Relaxed structures: Bi2Te2S

Shear strain was applied to Bi2Te2S between [11-20] and [0001]. The strain is the decrease of the right angle between them, in hundredths of a radian. Only the atoms relaxed in the strained cells.

Bi2Te2S (R-3m), relaxed in LDA (VASP):
{"group": "R-3m", "cell": {"a": 4.224, "c": 28.995}, "sites": [["Bi", "6c", 0, 0, 0.3915], ["S", "3a", 0, 0, 0], ["Te", "6c", 0, 0, 0.2136]]}

Bi2Te2S (R-3m), relaxed in rev-vdW-DF2 (CP2K):
{"group": "R-3m", "cell": {"a": 4.322, "c": 30.336}, "sites": [["Bi", "6c", 0, 0, 0.391], ["S", "3a", 0, 0, 0], ["Te", "6c", 0, 0, 0.2159]]}

Bi2Te2S (R-3m), +1.2% shear strain between [11-20] and [0001], relaxed in r2SCAN+rVV10 (our DFT code):
{"group": "P-1", "cell": {"a": 4.257, "b": 4.257, "c": 10.413, "alpha": 89.67, "beta": 78.55, "gamma": 60.0}, "sites": [["Bi", "2i", 0.2235, 0.3865, 0.1706], ["S", "1a", 0, 0, 0], ["Te", "2i", 0.4445, 0.7738, 0.3456]]}

Bi2Te2S (R-3m), +1.2% shear strain between [11-20] and [0001], relaxed in rVV10 (our DFT code):
{"group": "P-1", "cell": {"a": 4.338, "b": 4.338, "c": 10.343, "alpha": 89.67, "beta": 78.24, "gamma": 60.0}, "sites": [["Bi", "2i", 0.22, 0.3887, 0.1745], ["S", "1a", 0, 0, 0], ["Te", "2i", 0.438, 0.7777, 0.3538]]}

Bi2Te2S (R-3m), +1.2% shear strain between [11-20] and [0001], relaxed in LDA (VASP):
{"group": "P-1", "cell": {"a": 4.224, "b": 4.224, "c": 9.943, "alpha": 89.67, "beta": 78.08, "gamma": 60.0}, "sites": [["Bi", "2i", 0.2201, 0.3887, 0.1744], ["S", "1a", 0, 0, 0], ["Te", "2i", 0.4342, 0.7797, 0.3592]]}

Bi2Te2S (R-3m), +1.2% shear strain between [11-20] and [0001], relaxed in rev-vdW-DF2 (CP2K):
{"group": "P-1", "cell": {"a": 4.322, "b": 4.322, "c": 10.391, "alpha": 89.67, "beta": 78.34, "gamma": 60.0}, "sites": [["Bi", "2i", 0.221, 0.3882, 0.173], ["S", "1a", 0, 0, 0], ["Te", "2i", 0.4391, 0.7771, 0.3522]]}

Bi2Te2S (R-3m), +2.4% shear strain between [11-20] and [0001], relaxed in r2SCAN+rVV10 (our DFT code):
{"group": "P-1", "cell": {"a": 4.257, "b": 4.257, "c": 10.388, "alpha": 89.33, "beta": 78.86, "gamma": 60.0}, "sites": [["Bi", "2i", 0.2273, 0.3832, 0.1705], ["S", "1a", 0, 0, 0], ["Te", "2i", 0.4529, 0.7661, 0.3454]]}

Bi2Te2S (R-3m), +2.4% shear strain between [11-20] and [0001], relaxed in rVV10 (our DFT code):
{"group": "P-1", "cell": {"a": 4.338, "b": 4.338, "c": 10.318, "alpha": 89.33, "beta": 78.55, "gamma": 60.0}, "sites": [["Bi", "2i", 0.2235, 0.3857, 0.1744], ["S", "1a", 0, 0, 0], ["Te", "2i", 0.4457, 0.7706, 0.3536]]}

Bi2Te2S (R-3m), +2.4% shear strain between [11-20] and [0001], relaxed in LDA (VASP):
{"group": "P-1", "cell": {"a": 4.224, "b": 4.224, "c": 9.919, "alpha": 89.33, "beta": 78.39, "gamma": 60.0}, "sites": [["Bi", "2i", 0.2233, 0.386, 0.1742], ["S", "1a", 0, 0, 0], ["Te", "2i", 0.4416, 0.773, 0.3589]]}

Bi2Te2S (R-3m), +2.4% shear strain between [11-20] and [0001], relaxed in rev-vdW-DF2 (CP2K):
{"group": "P-1", "cell": {"a": 4.322, "b": 4.322, "c": 10.366, "alpha": 89.33, "beta": 78.65, "gamma": 60.0}, "sites": [["Bi", "2i", 0.2246, 0.3855, 0.1728], ["S", "1a", 0, 0, 0], ["Te", "2i", 0.447, 0.7701, 0.352]]}

Bi2Te2S (R-3m), +3.6% shear strain between [11-20] and [0001], relaxed in r2SCAN+rVV10 (our DFT code):
{"group": "P-1", "cell": {"a": 4.257, "b": 4.257, "c": 10.364, "alpha": 88.99, "beta": 79.18, "gamma": 60.01}, "sites": [["Bi", "2i", 0.2316, 0.3798, 0.1703], ["S", "1a", 0, 0, 0], ["Te", "2i", 0.4617, 0.7582, 0.3452]]}

Bi2Te2S (R-3m), +3.6% shear strain between [11-20] and [0001], relaxed in rVV10 (our DFT code):
{"group": "P-1", "cell": {"a": 4.338, "b": 4.338, "c": 10.293, "alpha": 88.99, "beta": 78.86, "gamma": 60.01}, "sites": [["Bi", "2i", 0.2274, 0.3829, 0.1741], ["S", "1a", 0, 0, 0], ["Te", "2i", 0.4539, 0.7636, 0.3532]]}

Bi2Te2S (R-3m), +3.6% shear strain between [11-20] and [0001], relaxed in LDA (VASP):
{"group": "P-1", "cell": {"a": 4.224, "b": 4.224, "c": 9.895, "alpha": 88.99, "beta": 78.7, "gamma": 60.01}, "sites": [["Bi", "2i", 0.2274, 0.3834, 0.1738], ["S", "1a", 0, 0, 0], ["Te", "2i", 0.4499, 0.7663, 0.3585]]}

Bi2Te2S (R-3m), +3.6% shear strain between [11-20] and [0001], relaxed in BEEF-vdW (VASP):
{"group": "P-1", "cell": {"a": 4.331, "b": 4.331, "c": 10.741, "alpha": 88.99, "beta": 79.4, "gamma": 60.01}, "sites": [["Bi", "2i", 0.2341, 0.3779, 0.1681], ["S", "1a", 0, 0, 0], ["Te", "2i", 0.4679, 0.754, 0.3387]]}

Bi2Te2S (R-3m), +3.6% shear strain between [11-20] and [0001], relaxed in rev-vdW-DF2 (CP2K):
{"group": "P-1", "cell": {"a": 4.322, "b": 4.322, "c": 10.341, "alpha": 88.99, "beta": 78.97, "gamma": 60.01}, "sites": [["Bi", "2i", 0.2286, 0.3827, 0.1726], ["S", "1a", 0, 0, 0], ["Te", "2i", 0.4553, 0.7631, 0.3516]]}
